Relaxed structures: Hf8C2N3

One point defect at a time was put into Hf8C2N3: C vacancy; N vacancy (site 1 of 2); Hf vacancy (next to 2 C and 2 N). The perfect cell has 26 atoms. Its lattice was held, and the atoms relaxed.

A neutral C vacancy in Hf8C2N3 (C2/m), 26-atom cell, relaxed in r2SCAN:
25
Lattice="0 -6.4648 0 -5.1672 3.2324 -5.5495 5.3973 3.2324 -5.5419" pbc="T T T"
Hf -1.033 0 -9.294
Hf -1.101 3.232 -9.198
N 0.17 -1.599 -8.31
N 0.17 1.599 -8.31
Hf 1.402 0 -7.35
Hf 1.409 3.232 -7.409
Hf -1.228 -1.559 -6.488
Hf 4.06 -1.647 -6.461
Hf -1.228 1.559 -6.488
Hf 4.06 1.647 -6.461
C -2.63 0 -5.552
N 0.098 0 -5.552
C 2.705 3.232 -5.559
N -5.061 -3.232 -5.544
C 2.849 0 -5.541
Hf -3.847 -1.619 -4.584
Hf 1.458 -1.581 -4.639
Hf -3.847 1.619 -4.584
Hf 1.458 1.581 -4.639
Hf -1.191 0 -3.773
Hf -1.216 -3.232 -3.646
N 0.048 -1.597 -2.773
N 0.048 1.597 -2.773
Hf 1.333 -3.232 -1.88
Hf 1.262 0 -1.839

A neutral C vacancy in Hf8C2N3 (C2/m), 26-atom cell, relaxed in PBEsol:
25
Lattice="0 -6.4274 0 -5.1323 3.2137 -5.5219 5.3474 3.2137 -5.5019" pbc="T T T"
Hf -1.035 0 -9.237
Hf -1.101 3.214 -9.148
N 0.158 -1.596 -8.261
N 0.158 1.596 -8.261
Hf 1.398 3.214 -7.361
Hf 1.377 0 -7.307
Hf -1.217 -1.556 -6.452
Hf -1.217 1.556 -6.452
Hf 4.029 -1.64 -6.417
Hf 4.029 1.64 -6.417
N -5.034 -3.214 -5.515
C -2.61 0 -5.517
N 0.09 0 -5.519
C 2.818 0 -5.509
C 2.672 3.214 -5.512
Hf -3.83 -1.609 -4.564
Hf 1.431 -1.572 -4.608
Hf -3.83 1.609 -4.564
Hf 1.431 1.572 -4.608
Hf -1.183 0 -3.744
Hf -1.211 -3.214 -3.629
N 0.043 -1.595 -2.756
N 0.043 1.595 -2.756
Hf 1.32 -3.214 -1.862
Hf 1.252 0 -1.828

A neutral N vacancy (site 1 of 2) in Hf8C2N3 (C2/m), 26-atom cell, relaxed in r2SCAN:
{"group": "C2/m", "cell": {"a": 15.165, "b": 6.465, "c": 10.564, "beta": 133.0}, "sites": [["C", "4i", 0.001, 0.5, 0.7604], ["C", "4i", 0.0023, 0, 0.7538], ["Hf", "4i", 0.1614, 0.5, 0.7759], ["Hf", "4i", 0.1617, 0, 0.2783], ["Hf", "4i", 0.164, 0, 0.7795], ["Hf", "4i", 0.1662, 0.5, 0.2842], ["Hf", "8j", 0.0842, 0.256, 0.4531], ["Hf", "8j", 0.0887, 0.2508, 0.9544], ["N", "2d", 0, 0.5, 0.5], ["N", "8j", 0.2495, 0.2516, 0.7489]]}

A neutral N vacancy (site 1 of 2) in Hf8C2N3 (C2/m), 26-atom cell, relaxed in PBEsol:
{"group": "C2/m", "cell": {"a": 15.077, "b": 6.427, "c": 10.48, "beta": 133.02}, "sites": [["C", "4i", 0.0011, 0.5, 0.7601], ["C", "4i", 0.0017, 0, 0.7526], ["Hf", "4i", 0.1621, 0.5, 0.777], ["Hf", "4i", 0.1625, 0, 0.2797], ["Hf", "4i", 0.1646, 0, 0.7809], ["Hf", "4i", 0.1666, 0.5, 0.2853], ["Hf", "8j", 0.0839, 0.2556, 0.4538], ["Hf", "8j", 0.0881, 0.2505, 0.955], ["N", "2d", 0, 0.5, 0.5], ["N", "8j", 0.2496, 0.251, 0.7492]]}

A neutral Hf vacancy (next to 2 C and 2 N) in Hf8C2N3 (C2/m), 26-atom cell, relaxed in r2SCAN:
25
Lattice="0 -6.4648 0 -5.1672 3.2324 -5.5495 5.3973 3.2324 -5.5419" pbc="T T T"
Hf -1.048 -0.003 -9.308
Hf -1.061 3.231 -9.253
N 0.19 -1.584 -8.295
N 0.186 1.603 -8.234
Hf 1.424 3.269 -7.368
Hf 1.366 0.018 -7.285
Hf -1.273 -1.616 -6.492
Hf -1.265 1.538 -6.476
Hf 4.097 -1.666 -6.433
Hf 3.985 1.666 -6.44
C -2.651 -0.012 -5.557
N 0.059 -0.023 -5.582
C 2.916 -0.027 -5.588
N -5.132 3.221 -5.567
C 2.639 -3.212 -5.519
C -2.43 3.209 -5.524
Hf 1.463 -1.507 -4.691
Hf -3.809 -1.644 -4.586
Hf -3.835 1.641 -4.619
Hf -1.126 0.031 -3.772
Hf -1.199 -3.241 -3.666
N 0.112 -1.611 -2.847
N 0.011 -4.83 -2.734
Hf 1.355 -3.286 -1.932
Hf 1.285 0.021 -1.799

A neutral Hf vacancy (next to 2 C and 2 N) in Hf8C2N3 (C2/m), 26-atom cell, relaxed in PBEsol:
25
Lattice="0 -6.4274 0 -5.1323 3.2137 -5.5219 5.3474 3.2137 -5.5019" pbc="T T T"
Hf -1.05 -0.001 -9.244
Hf -1.076 3.219 -9.188
N 0.177 -1.581 -8.244
N 0.17 1.599 -8.207
Hf 1.412 3.24 -7.324
Hf 1.349 0.02 -7.245
Hf -1.26 -1.604 -6.453
Hf 4.058 -1.654 -6.39
Hf -1.242 1.536 -6.431
Hf 3.965 1.651 -6.404
C 2.612 -3.196 -5.477
C -2.633 -0.01 -5.532
N 0.061 -0.018 -5.539
C 2.88 -0.024 -5.54
N -5.104 3.206 -5.533
C -2.42 3.192 -5.502
Hf 1.433 -1.503 -4.652
Hf -3.791 -1.638 -4.569
Hf -3.815 1.632 -4.598
Hf -1.125 0.029 -3.746
Hf -1.194 -3.225 -3.642
N 0.094 -1.605 -2.812
N 0.017 -4.804 -2.725
Hf 1.339 -3.264 -1.925
Hf 1.268 0.02 -1.8
